Relaxed structures: Nb3CrAl2C2

In Nb3CrAl2C2, one Al atom in 8 (15-fold site) was replaced by Zn, In or Sn. All runs used one cell of 32 atoms, in which the atoms and the lattice relaxed.

Nb3CrAl2C2 (P3m1), relaxed in r2SCAN+SOC:
{"group": "P3m1", "cell": {"a": 3.056, "c": 13.546}, "sites": [["Al", "1a", 0, 0, 0.3124], ["Al", "1b", "1/3", "2/3", 0.8333], ["C", "1c", "2/3", "1/3", 0.0957], ["C", "1c", "2/3", "1/3", 0.5733], ["Cr", "1b", "1/3", "2/3", 0.1643], ["Nb", "1a", 0, 0, 0.0001], ["Nb", "1a", 0, 0, 0.6666], ["Nb", "1b", "1/3", "2/3", 0.48]]}

Nb3CrAl2C2 (P3m1), relaxed in HISS:
{"group": "P3m1", "cell": {"a": 3.039, "c": 13.346}, "sites": [["Al", "1b", "1/3", "2/3", 0.311], ["Al", "1c", "2/3", "1/3", 0.8334], ["C", "1a", 0, 0, 0.0976], ["C", "1a", 0, 0, 0.5722], ["Cr", "1c", "2/3", "1/3", 0.1656], ["Nb", "1b", "1/3", "2/3", 0.0015], ["Nb", "1b", "1/3", "2/3", 0.6653], ["Nb", "1c", "2/3", "1/3", 0.4791]]}

Zn substituting for Al (15-fold site) in Nb3CrAl2C2 (P3m1), 1 in 8, relaxed in r2SCAN:
{"group": "P3m1", "cell": {"a": 6.113, "c": 13.531}, "sites": [["Al", "1a", 0, 0, 0.833], ["Al", "3d", 0.3345, 0.1673, 0.3126], ["Al", "3d", 0.5, 0, 0.8333], ["C", "1c", "2/3", "1/3", 0.0954], ["C", "1c", "2/3", "1/3", 0.5724], ["C", "3d", 0.1668, 0.3336, 0.573], ["C", "3d", 0.1669, 0.3339, 0.0965], ["Cr", "1a", 0, 0, 0.1648], ["Cr", "3d", 0.5018, 0.0035, 0.1638], ["Nb", "1a", 0, 0, 0.48], ["Nb", "1b", "1/3", "2/3", 0.0005], ["Nb", "1b", "1/3", "2/3", 0.6666], ["Nb", "3d", 0.0005, 0.5002, 0.4798], ["Nb", "3d", 0.333, 0.1665, 0.0001], ["Nb", "3d", 0.3335, 0.1667, 0.6664], ["Zn", "1b", "1/3", "2/3", 0.3135]]}

Zn substituting for Al (15-fold site) in Nb3CrAl2C2 (P3m1), 1 in 8, relaxed in PBEsol:
{"group": "P3m1", "cell": {"a": 6.085, "c": 13.445}, "sites": [["Al", "1a", 0, 0, 0.8329], ["Al", "3d", 0, 0.5, 0.8332], ["Al", "3d", 0.334, 0.167, 0.3128], ["C", "1c", "2/3", "1/3", 0.0951], ["C", "1c", "2/3", "1/3", 0.5725], ["C", "3d", 0.1668, 0.3337, 0.5731], ["C", "3d", 0.1669, 0.3338, 0.0961], ["Cr", "1a", 0, 0, 0.1645], ["Cr", "3d", 0.5016, 0.0031, 0.1638], ["Nb", "1a", 0, 0, 0.4805], ["Nb", "1b", "1/3", "2/3", 0.0008], ["Nb", "1b", "1/3", "2/3", 0.6662], ["Nb", "3d", 0.0005, 0.5002, 0.4802], ["Nb", "3d", 0.333, 0.1665, 0.0004], ["Nb", "3d", 0.3335, 0.1667, 0.666], ["Zn", "1b", "1/3", "2/3", 0.3137]]}

Zn substituting for Al (15-fold site) in Nb3CrAl2C2 (P3m1), 1 in 8, relaxed in r2SCAN+SOC:
{"group": "P3m1", "cell": {"a": 6.112, "c": 13.535}, "sites": [["Al", "1a", 0, 0, 0.833], ["Al", "3d", 0.3345, 0.1672, 0.3127], ["Al", "3d", 0.5, 0, 0.8333], ["C", "1c", "2/3", "1/3", 0.0954], ["C", "1c", "2/3", "1/3", 0.5724], ["C", "3d", 0.1668, 0.3336, 0.5731], ["C", "3d", 0.1669, 0.3339, 0.0965], ["Cr", "1a", 0, 0, 0.1648], ["Cr", "3d", 0.5017, 0.0034, 0.1638], ["Nb", "1a", 0, 0, 0.48], ["Nb", "1b", "1/3", "2/3", 0.0004], ["Nb", "1b", "1/3", "2/3", 0.6666], ["Nb", "3d", 0.0005, 0.5003, 0.4798], ["Nb", "3d", 0.333, 0.1665, 0.0001], ["Nb", "3d", 0.3335, 0.1667, 0.6664], ["Zn", "1b", "1/3", "2/3", 0.3135]]}

Zn substituting for Al (15-fold site) in Nb3CrAl2C2 (P3m1), 1 in 8, relaxed in HSE06:
{"group": "P3m1", "cell": {"a": 6.096, "c": 13.406}, "sites": [["Al", "1a", 0, 0, 0.8331], ["Al", "3d", 0.0001, 0.5, 0.8335], ["Al", "3d", 0.335, 0.1675, 0.3115], ["C", "1c", "2/3", "1/3", 0.0961], ["C", "1c", "2/3", "1/3", 0.5723], ["C", "3d", 0.1668, 0.3335, 0.5727], ["C", "3d", 0.167, 0.3339, 0.0974], ["Cr", "1a", 0, 0, 0.1649], ["Cr", "3d", 0.5021, 0.0041, 0.1635], ["Nb", "1a", 0, 0, 0.4797], ["Nb", "1b", "1/3", "2/3", 0.0013], ["Nb", "1b", "1/3", "2/3", 0.666], ["Nb", "3d", 0.0002, 0.5001, 0.4799], ["Nb", "3d", 0.3328, 0.1664, 0.0011], ["Nb", "3d", 0.3333, 0.1667, 0.6659], ["Zn", "1b", "1/3", "2/3", 0.3129]]}

Zn substituting for Al (15-fold site) in Nb3CrAl2C2 (P3m1), 1 in 8, relaxed in HISS:
{"group": "P3m1", "cell": {"a": 6.079, "c": 13.35}, "sites": [["Al", "1a", 0, 0, 0.8334], ["Al", "3d", 0.0002, 0.5001, 0.8337], ["Al", "3d", 0.3358, 0.1679, 0.311], ["C", "1c", "2/3", "1/3", 0.0972], ["C", "1c", "2/3", "1/3", 0.5718], ["C", "3d", 0.1667, 0.3334, 0.5722], ["C", "3d", 0.1669, 0.3338, 0.0981], ["Cr", "1a", 0, 0, 0.1659], ["Cr", "3d", 0.5022, 0.0045, 0.1642], ["Nb", "1a", 0, 0, 0.4786], ["Nb", "1b", "1/3", "2/3", 0.0019], ["Nb", "1b", "1/3", "2/3", 0.6657], ["Nb", "3d", 0.0001, 0.5001, 0.4789], ["Nb", "3d", 0.3328, 0.1664, 0.0014], ["Nb", "3d", 0.3333, 0.1666, 0.6657], ["Zn", "1b", "1/3", "2/3", 0.3127]]}

In substituting for Al (15-fold site) in Nb3CrAl2C2 (P3m1), 1 in 8, relaxed in r2SCAN:
{"group": "P3m1", "cell": {"a": 6.132, "c": 13.62}, "sites": [["Al", "1a", 0, 0, 0.833], ["Al", "3d", 0.0004, 0.5002, 0.8333], ["Al", "3d", 0.3374, 0.1687, 0.3125], ["C", "1c", "2/3", "1/3", 0.0923], ["C", "1c", "2/3", "1/3", 0.5758], ["C", "3d", 0.1665, 0.3329, 0.0943], ["C", "3d", 0.1665, 0.333, 0.5751], ["Cr", "1a", 0, 0, 0.1636], ["Cr", "3d", 0.503, 0.0061, 0.1602], ["In", "1b", "1/3", "2/3", 0.3125], ["Nb", "1a", 0, 0, 0.4812], ["Nb", "1b", "1/3", "2/3", 0.6679], ["Nb", "1b", "1/3", "2/3", 0.9993], ["Nb", "3d", 0.3322, 0.1661, 0.9988], ["Nb", "3d", 0.3328, 0.1664, 0.6679], ["Nb", "3d", 0.5008, 0.0016, 0.4837]]}

In substituting for Al (15-fold site) in Nb3CrAl2C2 (P3m1), 1 in 8, relaxed in PBEsol:
{"group": "P3m1", "cell": {"a": 6.104, "c": 13.531}, "sites": [["Al", "1a", 0, 0, 0.8329], ["Al", "3d", 0.0005, 0.5002, 0.8332], ["Al", "3d", 0.3364, 0.1682, 0.3126], ["C", "1c", "2/3", "1/3", 0.0921], ["C", "1c", "2/3", "1/3", 0.5758], ["C", "3d", 0.1665, 0.333, 0.0941], ["C", "3d", 0.1665, 0.333, 0.5751], ["Cr", "1a", 0, 0, 0.1631], ["Cr", "3d", 0.5028, 0.0056, 0.1602], ["In", "1b", "1/3", "2/3", 0.3127], ["Nb", "1a", 0, 0, 0.4819], ["Nb", "1b", "1/3", "2/3", 0.6674], ["Nb", "1b", "1/3", "2/3", 0.9997], ["Nb", "3d", 0.3323, 0.1661, 0.9992], ["Nb", "3d", 0.3329, 0.1664, 0.6675], ["Nb", "3d", 0.5008, 0.0016, 0.484]]}

In substituting for Al (15-fold site) in Nb3CrAl2C2 (P3m1), 1 in 8, relaxed in r2SCAN+SOC:
{"group": "P3m1", "cell": {"a": 6.131, "c": 13.622}, "sites": [["Al", "1a", 0, 0, 0.833], ["Al", "3d", 0.0004, 0.5002, 0.8333], ["Al", "3d", 0.3374, 0.1687, 0.3125], ["C", "1c", "2/3", "1/3", 0.0923], ["C", "1c", "2/3", "1/3", 0.5757], ["C", "3d", 0.1665, 0.3329, 0.0943], ["C", "3d", 0.1665, 0.333, 0.5751], ["Cr", "1a", 0, 0, 0.1636], ["Cr", "3d", 0.503, 0.0061, 0.1602], ["In", "1b", "1/3", "2/3", 0.3125], ["Nb", "1a", 0, 0, 0.4813], ["Nb", "1b", "1/3", "2/3", 0.6679], ["Nb", "1b", "1/3", "2/3", 0.9993], ["Nb", "3d", 0.3322, 0.1661, 0.9988], ["Nb", "3d", 0.3328, 0.1664, 0.6679], ["Nb", "3d", 0.5008, 0.0016, 0.4837]]}

In substituting for Al (15-fold site) in Nb3CrAl2C2 (P3m1), 1 in 8, relaxed in HSE06:
{"group": "P3m1", "cell": {"a": 6.11, "c": 13.499}, "sites": [["Al", "1a", 0, 0, 0.8332], ["Al", "3d", 0.0003, 0.5001, 0.8335], ["Al", "3d", 0.3367, 0.1683, 0.3112], ["C", "1c", "2/3", "1/3", 0.0935], ["C", "1c", "2/3", "1/3", 0.5754], ["C", "3d", 0.1664, 0.3329, 0.0951], ["C", "3d", 0.1665, 0.333, 0.5747], ["Cr", "1a", 0, 0, 0.164], ["Cr", "3d", 0.5029, 0.0058, 0.1606], ["In", "1b", "1/3", "2/3", 0.3122], ["Nb", "1a", 0, 0, 0.481], ["Nb", "1b", "1/3", "2/3", 0.6672], ["Nb", "1b", "1/3", "2/3", 0.9999], ["Nb", "3d", 0.3323, 0.1662, 0.9997], ["Nb", "3d", 0.3328, 0.1664, 0.6671], ["Nb", "3d", 0.5009, 0.0018, 0.4836]]}

In substituting for Al (15-fold site) in Nb3CrAl2C2 (P3m1), 1 in 8, relaxed in HISS:
{"group": "P3m1", "cell": {"a": 6.107, "c": 13.417}, "sites": [["Al", "1a", 0, 0, 0.8327], ["Al", "3d", 0.0003, 0.5002, 0.8337], ["Al", "3d", 0.3363, 0.1681, 0.3108], ["C", "1c", "2/3", "1/3", 0.0921], ["C", "1c", "2/3", "1/3", 0.5748], ["C", "3d", 0.1665, 0.333, 0.5741], ["C", "3d", 0.1674, 0.3348, 0.0967], ["Cr", "1a", 0, 0, 0.1646], ["Cr", "3d", 0.5069, 0.0137, 0.1611], ["In", "1b", "1/3", "2/3", 0.3113], ["Nb", "1a", 0, 0, 0.4802], ["Nb", "1b", "1/3", "2/3", 0.0005], ["Nb", "1b", "1/3", "2/3", 0.6667], ["Nb", "3d", 0.3313, 0.1657, 0.0006], ["Nb", "3d", 0.3328, 0.1664, 0.6667], ["Nb", "3d", 0.501, 0.0019, 0.4829]]}

Sn substituting for Al (15-fold site) in Nb3CrAl2C2 (P3m1), 1 in 8, relaxed in r2SCAN:
{"group": "P3m1", "cell": {"a": 6.133, "c": 13.604}, "sites": [["Al", "1a", 0, 0, 0.8331], ["Al", "3d", 0.0003, 0.5002, 0.8332], ["Al", "3d", 0.3357, 0.1679, 0.3124], ["C", "1c", "2/3", "1/3", 0.0937], ["C", "1c", "2/3", "1/3", 0.5753], ["C", "3d", 0.1662, 0.3325, 0.0941], ["C", "3d", 0.1666, 0.3331, 0.5748], ["Cr", "1a", 0, 0, 0.1636], ["Cr", "3d", 0.5017, 0.0035, 0.1612], ["Nb", "1a", 0, 0, 0.4813], ["Nb", "1b", "1/3", "2/3", 0.6676], ["Nb", "1b", "1/3", "2/3", 0.9993], ["Nb", "3d", 0.3327, 0.1663, 0.9992], ["Nb", "3d", 0.333, 0.1665, 0.6675], ["Nb", "3d", 0.5006, 0.0012, 0.4829], ["Sn", "1b", "1/3", "2/3", 0.3125]]}

Sn substituting for Al (15-fold site) in Nb3CrAl2C2 (P3m1), 1 in 8, relaxed in PBEsol:
{"group": "P3m1", "cell": {"a": 6.107, "c": 13.51}, "sites": [["Al", "1a", 0, 0, 0.833], ["Al", "3d", 0.0003, 0.5001, 0.8331], ["Al", "3d", 0.3348, 0.1674, 0.3126], ["C", "1c", "2/3", "1/3", 0.0936], ["C", "1c", "2/3", "1/3", 0.5754], ["C", "3d", 0.1663, 0.3326, 0.0939], ["C", "3d", 0.1666, 0.3332, 0.5748], ["Cr", "1a", 0, 0, 0.1631], ["Cr", "3d", 0.5015, 0.0029, 0.1611], ["Nb", "1a", 0, 0, 0.482], ["Nb", "1b", "1/3", "2/3", 0.6671], ["Nb", "1b", "1/3", "2/3", 0.9997], ["Nb", "3d", 0.3327, 0.1664, 0.9996], ["Nb", "3d", 0.333, 0.1665, 0.6671], ["Nb", "3d", 0.5006, 0.0012, 0.4832], ["Sn", "1b", "1/3", "2/3", 0.3127]]}

Sn substituting for Al (15-fold site) in Nb3CrAl2C2 (P3m1), 1 in 8, relaxed in r2SCAN+SOC:
{"group": "P3m1", "cell": {"a": 6.135, "c": 13.598}, "sites": [["Al", "1a", 0, 0, 0.8331], ["Al", "3d", 0.0004, 0.5002, 0.8332], ["Al", "3d", 0.3358, 0.1679, 0.3124], ["C", "1c", "2/3", "1/3", 0.0937], ["C", "1c", "2/3", "1/3", 0.5753], ["C", "3d", 0.1662, 0.3325, 0.0942], ["C", "3d", 0.1665, 0.3331, 0.5748], ["Cr", "1a", 0, 0, 0.1637], ["Cr", "3d", 0.5019, 0.0038, 0.1612], ["Nb", "1a", 0, 0, 0.4812], ["Nb", "1b", "1/3", "2/3", 0.6676], ["Nb", "1b", "1/3", "2/3", 0.9994], ["Nb", "3d", 0.3326, 0.1663, 0.9993], ["Nb", "3d", 0.333, 0.1665, 0.6675], ["Nb", "3d", 0.5006, 0.0012, 0.4829], ["Sn", "1b", "1/3", "2/3", 0.3125]]}

Sn substituting for Al (15-fold site) in Nb3CrAl2C2 (P3m1), 1 in 8, relaxed in HSE06:
{"group": "P3m1", "cell": {"a": 6.11, "c": 13.486}, "sites": [["Al", "1a", 0, 0, 0.8332], ["Al", "3d", 0.0003, 0.5002, 0.8333], ["Al", "3d", 0.3356, 0.1678, 0.3112], ["C", "1c", "2/3", "1/3", 0.095], ["C", "1c", "2/3", "1/3", 0.5747], ["C", "3d", 0.1659, 0.3319, 0.0951], ["C", "3d", 0.1665, 0.3331, 0.5744], ["Cr", "1a", 0, 0, 0.1643], ["Cr", "3d", 0.5016, 0.0032, 0.1617], ["Nb", "1a", 0, 0, 0.481], ["Nb", "1b", "1/3", "2/3", 0.0004], ["Nb", "1b", "1/3", "2/3", 0.6669], ["Nb", "3d", 0.3327, 0.1663, 0.0001], ["Nb", "3d", 0.333, 0.1665, 0.6666], ["Nb", "3d", 0.5004, 0.0007, 0.4828], ["Sn", "1b", "1/3", "2/3", 0.3121]]}

Sn substituting for Al (15-fold site) in Nb3CrAl2C2 (P3m1), 1 in 8, relaxed in HISS:
{"group": "P3m1", "cell": {"a": 6.111, "c": 13.378}, "sites": [["Al", "1a", 0, 0, 0.8329], ["Al", "3d", 0.0001, 0.5001, 0.8336], ["Al", "3d", 0.3345, 0.1673, 0.3104], ["C", "1c", "2/3", "1/3", 0.0939], ["C", "1c", "2/3", "1/3", 0.5742], ["C", "3d", 0.1665, 0.333, 0.0965], ["C", "3d", 0.1665, 0.3331, 0.5737], ["Cr", "1a", 0, 0, 0.1659], ["Cr", "3d", 0.5056, 0.0112, 0.1626], ["Nb", "1a", 0, 0, 0.4797], ["Nb", "1b", "1/3", "2/3", 0.0012], ["Nb", "1b", "1/3", "2/3", 0.6666], ["Nb", "3d", 0.3319, 0.166, 0.0009], ["Nb", "3d", 0.333, 0.1665, 0.666], ["Nb", "3d", 0.5006, 0.0012, 0.482], ["Sn", "1b", "1/3", "2/3", 0.3116]]}
